Relaxed structures: Cd2STe

A uniaxial stress strained Cd2STe along [11-20]. Positive strain is tensile. Indices refer to the conventional cell of the ordered crystal (P3m1). The atoms and the rest of the lattice relaxed, so that the only stress is the imposed one.

Cd2STe (P3m1), relaxed in PBEsol (Quantum ESPRESSO):
{"group": "P3m1", "cell": {"a": 4.36, "c": 14.27}, "sites": [["Cd", "1a", 0, 0, 0.2502], ["Cd", "1b", "1/3", "2/3", 0.0262], ["Cd", "1b", "1/3", "2/3", 0.4736], ["Cd", "1c", "2/3", "1/3", 0.7489], ["S", "1a", 0, 0, 0.0725], ["S", "1b", "1/3", "2/3", 0.2972], ["Te", "1b", "1/3", "2/3", 0.8283], ["Te", "1c", "2/3", "1/3", 0.5532]]}

Cd2STe (P3m1), relaxed in MS2 (GPAW):
{"group": "P3m1", "cell": {"a": 4.374, "c": 14.266}, "sites": [["Cd", "1a", 0, 0, 0.2505], ["Cd", "1b", "1/3", "2/3", 0.0237], ["Cd", "1b", "1/3", "2/3", 0.4764], ["Cd", "1c", "2/3", "1/3", 0.7491], ["S", "1a", 0, 0, 0.0719], ["S", "1b", "1/3", "2/3", 0.2983], ["Te", "1b", "1/3", "2/3", 0.8266], ["Te", "1c", "2/3", "1/3", 0.5535]]}

Cd2STe (P3m1), relaxed in PBE+D3 (CP2K):
{"group": "P3m1", "cell": {"a": 4.397, "c": 14.34}, "sites": [["Cd", "1a", 0, 0, 0.2504], ["Cd", "1b", "1/3", "2/3", 0.0258], ["Cd", "1b", "1/3", "2/3", 0.4743], ["Cd", "1c", "2/3", "1/3", 0.7491], ["S", "1a", 0, 0, 0.0722], ["S", "1b", "1/3", "2/3", 0.297], ["Te", "1b", "1/3", "2/3", 0.8281], ["Te", "1c", "2/3", "1/3", 0.553]]}

Cd2STe (P3m1), -1% uniaxial strain along [11-20], relaxed in PBEsol (Quantum ESPRESSO):
{"group": "Cm", "cell": {"a": 7.59, "b": 4.316, "c": 14.3, "beta": 90.0}, "sites": [["Cd", "2a", 0.1649, 0.5, 0.026], ["Cd", "2a", 0.1673, 0.5, 0.4733], ["Cd", "2a", 0.3356, 0, 0.7486], ["Cd", "2a", 0.4989, 0.5, 0.25], ["S", "2a", 0.1673, 0.5, 0.2974], ["S", "2a", 0.4964, 0.5, 0.0727], ["Te", "2a", 0.1663, 0.5, 0.8285], ["Te", "2a", 0.3367, 0, 0.5534]]}

Cd2STe (P3m1), -1% uniaxial strain along [11-20], relaxed in PBE+D3 (CP2K):
{"group": "Cm", "cell": {"a": 7.654, "b": 4.353, "c": 14.375, "beta": 90.03}, "sites": [["Cd", "2a", 0.1638, 0.5, 0.0256], ["Cd", "2a", 0.1682, 0.5, 0.474], ["Cd", "2a", 0.3367, 0, 0.7488], ["Cd", "2a", 0.4978, 0.5, 0.2503], ["S", "2a", 0.1664, 0.5, 0.2972], ["S", "2a", 0.4955, 0.5, 0.0724], ["Te", "2a", 0.1674, 0.5, 0.8284], ["Te", "2a", 0.3375, 0, 0.5533]]}

Cd2STe (P3m1), -0.5% uniaxial strain along [11-20], relaxed in PBEsol (Quantum ESPRESSO):
{"group": "Cm", "cell": {"a": 7.574, "b": 4.338, "c": 14.282, "beta": 90.0}, "sites": [["Cd", "2a", 0.1657, 0.5, 0.9738], ["Cd", "2a", 0.1668, 0.5, 0.5265], ["Cd", "2a", 0.3347, 0, 0.2512], ["Cd", "2a", 0.4995, 0.5, 0.7499], ["S", "2a", 0.1671, 0.5, 0.7027], ["S", "2a", 0.4981, 0.5, 0.9274], ["Te", "2a", 0.1665, 0.5, 0.1716], ["Te", "2a", 0.335, 0, 0.4467]]}

Cd2STe (P3m1), -0.5% uniaxial strain along [11-20], relaxed in PBE+D3 (CP2K):
{"group": "Cm", "cell": {"a": 7.636, "b": 4.375, "c": 14.356, "beta": 90.01}, "sites": [["Cd", "2a", 0.1651, 0.5, 0.0257], ["Cd", "2a", 0.1673, 0.5, 0.4742], ["Cd", "2a", 0.3353, 0, 0.749], ["Cd", "2a", 0.4988, 0.5, 0.2504], ["S", "2a", 0.1665, 0.5, 0.2971], ["S", "2a", 0.4976, 0.5, 0.0723], ["Te", "2a", 0.1673, 0.5, 0.8283], ["Te", "2a", 0.3354, 0, 0.5532]]}

Cd2STe (P3m1), +0.5% uniaxial strain along [11-20], relaxed in PBEsol (Quantum ESPRESSO):
{"group": "Cm", "cell": {"a": 7.528, "b": 4.382, "c": 14.258, "beta": 90.01}, "sites": [["Cd", "2a", 0.168, 0.5, 0.251], ["Cd", "2a", 0.3325, 0, 0.9737], ["Cd", "2a", 0.3334, 0, 0.5263], ["Cd", "2a", 0.4995, 0.5, 0.7498], ["S", "2a", 0.3338, 0, 0.7029], ["S", "2a", 0.4982, 0.5, 0.9276], ["Te", "2a", 0.1683, 0.5, 0.4469], ["Te", "2a", 0.3331, 0, 0.1718]]}

Cd2STe (P3m1), +0.5% uniaxial strain along [11-20], relaxed in PBE+D3 (CP2K):
{"group": "Cm", "cell": {"a": 7.595, "b": 4.419, "c": 14.326, "beta": 90.02}, "sites": [["Cd", "2a", 0.1689, 0.5, 0.7493], ["Cd", "2a", 0.3316, 0, 0.0259], ["Cd", "2a", 0.334, 0, 0.4744], ["Cd", "2a", 0.4988, 0.5, 0.2505], ["S", "2a", 0.3331, 0, 0.2968], ["S", "2a", 0.4974, 0.5, 0.0721], ["Te", "2a", 0.1687, 0.5, 0.5529], ["Te", "2a", 0.3341, 0, 0.828]]}

Cd2STe (P3m1), +1% uniaxial strain along [11-20], relaxed in PBEsol (Quantum ESPRESSO):
{"group": "Cm", "cell": {"a": 7.511, "b": 4.404, "c": 14.238, "beta": 90.01}, "sites": [["Cd", "2a", 0.169, 0.5, 0.2508], ["Cd", "2a", 0.3316, 0, 0.9734], ["Cd", "2a", 0.3338, 0, 0.5262], ["Cd", "2a", 0.499, 0.5, 0.7497], ["S", "2a", 0.3341, 0, 0.7031], ["S", "2a", 0.4964, 0.5, 0.9277], ["Te", "2a", 0.17, 0.5, 0.4471], ["Te", "2a", 0.3329, 0, 0.1719]]}

Cd2STe (P3m1), +1% uniaxial strain along [11-20], relaxed in MS2 (GPAW):
{"group": "Cm", "cell": {"a": 7.541, "b": 4.418, "c": 14.231, "beta": 90.02}, "sites": [["Cd", "2a", 0.1688, 0.5, 0.7495], ["Cd", "2a", 0.331, 0, 0.024], ["Cd", "2a", 0.3347, 0, 0.4766], ["Cd", "2a", 0.4987, 0.5, 0.2506], ["S", "2a", 0.3338, 0, 0.298], ["S", "2a", 0.496, 0.5, 0.0716], ["Te", "2a", 0.1705, 0.5, 0.5532], ["Te", "2a", 0.3331, 0, 0.8264]]}

Cd2STe (P3m1), +1% uniaxial strain along [11-20], relaxed in PBE+D3 (CP2K):
{"group": "Cm", "cell": {"a": 7.576, "b": 4.441, "c": 14.31, "beta": 90.04}, "sites": [["Cd", "2a", 0.1702, 0.5, 0.7494], ["Cd", "2a", 0.3301, 0, 0.0261], ["Cd", "2a", 0.3351, 0, 0.4745], ["Cd", "2a", 0.4977, 0.5, 0.2506], ["S", "2a", 0.3331, 0, 0.2967], ["S", "2a", 0.4951, 0.5, 0.0719], ["Te", "2a", 0.1711, 0.5, 0.5528], ["Te", "2a", 0.3342, 0, 0.8279]]}

Cd2STe (P3m1), +1% uniaxial strain along [11-20], other dimensions held, relaxed in PBEsol (Quantum ESPRESSO):
{"group": "Cm", "cell": {"a": 7.552, "b": 4.404, "c": 14.271, "beta": 90.0}, "sites": [["Cd", "2a", 0.1683, 0.5, 0.7492], ["Cd", "2a", 0.3321, 0, 0.0264], ["Cd", "2a", 0.3335, 0, 0.4739], ["Cd", "2a", 0.4993, 0.5, 0.2503], ["S", "2a", 0.3338, 0, 0.2971], ["S", "2a", 0.4977, 0.5, 0.0723], ["Te", "2a", 0.1688, 0.5, 0.5529], ["Te", "2a", 0.3332, 0, 0.8279]]}

Cd2STe (P3m1), +1% uniaxial strain along [11-20], other dimensions held, relaxed in PBE+D3 (CP2K):
{"group": "Cm", "cell": {"a": 7.616, "b": 4.441, "c": 14.34, "beta": 90.0}, "sites": [["Cd", "2a", 0.1694, 0.5, 0.7495], ["Cd", "2a", 0.3311, 0, 0.0259], ["Cd", "2a", 0.3343, 0, 0.4747], ["Cd", "2a", 0.4984, 0.5, 0.2505], ["S", "2a", 0.333, 0, 0.2969], ["S", "2a", 0.4968, 0.5, 0.072], ["Te", "2a", 0.1694, 0.5, 0.5527], ["Te", "2a", 0.3342, 0, 0.8278]]}
